Relaxed structures: WMoO6

In WMoO6 at 4 GPa, every O atom was replaced by S or Se. Each began in the structure of WMoO6, and the atoms and the lattice relaxed at 4 GPa within its symmetry.

WMoS6 (P4/mmm), at 4 GPa, relaxed in PBEsol (VASP):
{"group": "P4/mmm", "cell": {"a": 4.576, "c": 9.158}, "sites": [["Mo", "1a", 0, 0, 0], ["S", "2e", 0, 0.5, 0.5], ["S", "2f", 0, 0.5, 0], ["S", "2g", 0, 0, 0.2504], ["W", "1b", 0, 0, 0.5]]}

WMoSe6 (P4/mmm), at 4 GPa, relaxed in PBEsol (VASP):
{"group": "P4/mmm", "cell": {"a": 4.815, "c": 9.635}, "sites": [["Mo", "1a", 0, 0, 0], ["Se", "2e", 0, 0.5, 0.5], ["Se", "2f", 0, 0.5, 0], ["Se", "2g", 0, 0, 0.2504], ["W", "1b", 0, 0, 0.5]]}
